Relaxed structures: Nb2Pd9Sb

One point defect at a time was put into Nb2Pd9Sb: Nb vacancy; Pd vacancy (site 2 of 4). The perfect cell has 24 atoms. Its lattice was held, and the atoms relaxed.

Nb2Pd9Sb (P4/mmm), relaxed in r2SCAN+rVV10+SOC:
{"group": "P4/mmm", "cell": {"a": 3.944, "c": 11.972}, "sites": [["Nb", "2g", 0, 0, 0.3314], ["Pd", "1c", 0.5, 0.5, 0], ["Pd", "2e", 0, 0.5, 0.5], ["Pd", "2h", 0.5, 0.5, 0.3404], ["Pd", "4i", 0, 0.5, 0.1794], ["Sb", "1a", 0, 0, 0]]}

A neutral Nb vacancy in Nb2Pd9Sb (P4/mmm), 24-atom cell, relaxed in r2SCAN:
{"group": "I4mm", "cell": {"a": 5.599, "c": 24.063}, "sites": [["Nb", "2a", 0, 0, 0.333], ["Nb", "2a", 0, 0, 0.6663], ["Nb", "2a", 0, 0, 0.8261], ["Pd", "4b", 0, 0.5, 0.169], ["Pd", "4b", 0, 0.5, 0.3306], ["Pd", "4b", 0, 0.5, 0.4974], ["Pd", "8c", 0.2472, 0.2472, 0.0897], ["Pd", "8c", 0.2491, 0.2491, 0.9103], ["Pd", "8c", 0.2498, 0.2498, 0.2498], ["Sb", "2a", 0, 0, 0.0025], ["Sb", "2a", 0, 0, 0.5136]]}

A neutral Nb vacancy in Nb2Pd9Sb (P4/mmm), 24-atom cell, relaxed in PBEsol:
{"group": "I4mm", "cell": {"a": 5.559, "c": 23.858}, "sites": [["Nb", "2a", 0, 0, 0.3323], ["Nb", "2a", 0, 0, 0.6665], ["Nb", "2a", 0, 0, 0.8267], ["Pd", "4b", 0, 0.5, 0.1686], ["Pd", "4b", 0, 0.5, 0.331], ["Pd", "4b", 0, 0.5, 0.4979], ["Pd", "8c", 0.2478, 0.2478, 0.089], ["Pd", "8c", 0.2495, 0.2495, 0.9112], ["Pd", "8c", 0.2497, 0.2497, 0.2498], ["Sb", "2a", 0, 0, 0.0027], ["Sb", "2a", 0, 0, 0.5109]]}

A neutral Nb vacancy in Nb2Pd9Sb (P4/mmm), 24-atom cell, relaxed in r2SCAN+rVV10+SOC:
{"group": "I4mm", "cell": {"a": 5.578, "c": 23.945}, "sites": [["Nb", "2a", 0, 0, 0.3327], ["Nb", "2a", 0, 0, 0.6662], ["Nb", "2a", 0, 0, 0.8264], ["Pd", "4b", 0, 0.5, 0.1688], ["Pd", "4b", 0, 0.5, 0.3308], ["Pd", "4b", 0, 0.5, 0.4978], ["Pd", "8c", 0.2472, 0.2472, 0.0894], ["Pd", "8c", 0.2493, 0.2493, 0.9108], ["Pd", "8c", 0.2494, 0.2494, 0.2496], ["Sb", "2a", 0, 0, 0.0024], ["Sb", "2a", 0, 0, 0.5123]]}

A neutral Pd vacancy (site 2 of 4) in Nb2Pd9Sb (P4/mmm), 24-atom cell, relaxed in r2SCAN:
{"group": "Fmmm", "cell": {"a": 7.918, "b": 7.918, "c": 24.063}, "sites": [["Nb", "16n", 0.2479, 0, 0.0825], ["Pd", "4b", 0, 0, 0.5], ["Pd", "8c", 0, 0.25, 0.25], ["Pd", "8e", 0.25, 0.25, 0], ["Pd", "8i", 0, 0, 0.1594], ["Pd", "8i", 0, 0, 0.3423], ["Pd", "16j", 0.25, 0.25, 0.1587], ["Pd", "16m", 0, 0.2419, 0.078], ["Sb", "8d", 0.25, 0, 0.25]]}

A neutral Pd vacancy (site 2 of 4) in Nb2Pd9Sb (P4/mmm), 24-atom cell, relaxed in PBEsol:
{"group": "Fmmm", "cell": {"a": 7.861, "b": 7.861, "c": 23.858}, "sites": [["Nb", "16n", 0.2472, 0, 0.082], ["Pd", "4b", 0, 0, 0.5], ["Pd", "8c", 0, 0.25, 0.25], ["Pd", "8e", 0.25, 0.25, 0], ["Pd", "8i", 0, 0, 0.16], ["Pd", "8i", 0, 0, 0.3414], ["Pd", "16j", 0.25, 0.25, 0.1595], ["Pd", "16m", 0, 0.2437, 0.0788], ["Sb", "8d", 0.25, 0, 0.25]]}

A neutral Pd vacancy (site 2 of 4) in Nb2Pd9Sb (P4/mmm), 24-atom cell, relaxed in r2SCAN+rVV10+SOC:
{"group": "Fmmm", "cell": {"a": 7.888, "b": 7.888, "c": 23.945}, "sites": [["Nb", "16n", 0.2472, 0, 0.0822], ["Pd", "4b", 0, 0, 0.5], ["Pd", "8c", 0, 0.25, 0.25], ["Pd", "8e", 0.25, 0.25, 0], ["Pd", "8i", 0, 0, 0.1599], ["Pd", "8i", 0, 0, 0.3419], ["Pd", "16j", 0.25, 0.25, 0.1592], ["Pd", "16m", 0, 0.2423, 0.0783], ["Sb", "8d", 0.25, 0, 0.25]]}
